Relaxed structures: ZrPt2Se6

In ZrPt2Se6, every Pt atom was replaced by Ti or Sn. Each began in the structure of ZrPt2Se6, and the atoms and the lattice relaxed within its symmetry.

ZrPt2Se6 (P-3m1), relaxed in rVV10 (our DFT code):
{"group": "P-3m1", "cell": {"a": 3.81, "c": 16.674}, "sites": [["Pt", "2c", 0, 0, 0.1554], ["Se", "2d", "1/3", "2/3", 0.235], ["Se", "2d", "1/3", "2/3", 0.5967], ["Se", "2d", "1/3", "2/3", 0.9235], ["Zr", "1b", 0, 0, 0.5]]}

ZrPt2Se6 (P-3m1), relaxed in r2SCAN+D3(BJ)-ATM (our DFT code):
{"group": "P-3m1", "cell": {"a": 3.739, "c": 16.988}, "sites": [["Pt", "2c", 0, 0, 0.1553], ["Se", "2d", "1/3", "2/3", 0.2318], ["Se", "2d", "1/3", "2/3", 0.5938], ["Se", "2d", "1/3", "2/3", 0.9204], ["Zr", "1b", 0, 0, 0.5]]}

ZrPt2Se6 (P-3m1), relaxed in HSE06+D3(BJ) (our DFT code):
{"group": "P-3m1", "cell": {"a": 3.699, "c": 15.772}, "sites": [["Pt", "2c", 0, 0, 0.1524], ["Se", "2d", "1/3", "2/3", 0.2338], ["Se", "2d", "1/3", "2/3", 0.6011], ["Se", "2d", "1/3", "2/3", 0.9278], ["Zr", "1b", 0, 0, 0.5]]}

ZrPt2Se6 (P-3m1), relaxed in rev-vdW-DF2 (CP2K):
{"group": "P-3m1", "cell": {"a": 3.773, "c": 16.679}, "sites": [["Pt", "2c", 0, 0, 0.1547], ["Se", "2d", "1/3", "2/3", 0.2339], ["Se", "2d", "1/3", "2/3", 0.5967], ["Se", "2d", "1/3", "2/3", 0.9236], ["Zr", "1b", 0, 0, 0.5]]}

ZrTi2Se6 (P-3m1), relaxed in rVV10 (our DFT code):
{"group": "P-3m1", "cell": {"a": 3.666, "c": 18.239}, "sites": [["Se", "2d", "1/3", "2/3", 0.2468], ["Se", "2d", "1/3", "2/3", 0.5915], ["Se", "2d", "1/3", "2/3", 0.9194], ["Ti", "2c", 0, 0, 0.1637], ["Zr", "1b", 0, 0, 0.5]]}

ZrTi2Se6 (P-3m1), relaxed in HSE06+D3(BJ) (our DFT code):
{"group": "P-3m1", "cell": {"a": 3.567, "c": 17.47}, "sites": [["Se", "2d", "1/3", "2/3", 0.2488], ["Se", "2d", "1/3", "2/3", 0.5941], ["Se", "2d", "1/3", "2/3", 0.9212], ["Ti", "2c", 0, 0, 0.1638], ["Zr", "1b", 0, 0, 0.5]]}

ZrSn2Se6 (P-3m1), relaxed in rVV10 (our DFT code):
{"group": "P-3m1", "cell": {"a": 3.89, "c": 18.386}, "sites": [["Se", "2d", "1/3", "2/3", 0.2542], ["Se", "2d", "1/3", "2/3", 0.5853], ["Se", "2d", "1/3", "2/3", 0.9223], ["Sn", "2c", 0, 0, 0.166], ["Zr", "1b", 0, 0, 0.5]]}

ZrSn2Se6 (P-3m1), relaxed in r2SCAN+D3(BJ)-ATM (our DFT code):
{"group": "P-3m1", "cell": {"a": 3.815, "c": 18.762}, "sites": [["Se", "2d", "1/3", "2/3", 0.2516], ["Se", "2d", "1/3", "2/3", 0.5829], ["Se", "2d", "1/3", "2/3", 0.9166], ["Sn", "2c", 0, 0, 0.1675], ["Zr", "1b", 0, 0, 0.5]]}

ZrSn2Se6 (P-3m1), relaxed in rev-vdW-DF2 (CP2K):
{"group": "P-3m1", "cell": {"a": 3.87, "c": 18.458}, "sites": [["Se", "2d", "1/3", "2/3", 0.2543], ["Se", "2d", "1/3", "2/3", 0.5847], ["Se", "2d", "1/3", "2/3", 0.9218], ["Sn", "2c", 0, 0, 0.1663], ["Zr", "1b", 0, 0, 0.5]]}

ZrSn2Se6 (P-3m1), held on the lattice of ZrPt2Se6, relaxed in r2SCAN+D3(BJ) (our DFT code):
{"group": "P-3m1", "cell": {"a": 3.737, "c": 16.754}, "sites": [["Se", "2d", "1/3", "2/3", 0.2587], ["Se", "2d", "1/3", "2/3", 0.5925], ["Se", "2d", "1/3", "2/3", 0.9274], ["Sn", "2c", 0, 0, 0.1659], ["Zr", "1b", 0, 0, 0.5]]}

ZrSn2Se6 (P-3m1), held on the lattice of ZrPt2Se6, relaxed in rVV10 (our DFT code):
{"group": "P-3m1", "cell": {"a": 3.81, "c": 16.678}, "sites": [["Se", "2d", "1/3", "2/3", 0.2603], ["Se", "2d", "1/3", "2/3", 0.5936], ["Se", "2d", "1/3", "2/3", 0.931], ["Sn", "2c", 0, 0, 0.1651], ["Zr", "1b", 0, 0, 0.5]]}

ZrSn2Se6 (P-3m1), held on the lattice of ZrPt2Se6, relaxed in HSE06+D3(BJ) (our DFT code):
{"group": "P-3m1", "cell": {"a": 3.699, "c": 15.772}, "sites": [["Se", "2d", "1/3", "2/3", 0.261], ["Se", "2d", "1/3", "2/3", 0.5968], ["Se", "2d", "1/3", "2/3", 0.932], ["Sn", "2c", 0, 0, 0.1649], ["Zr", "1b", 0, 0, 0.5]]}
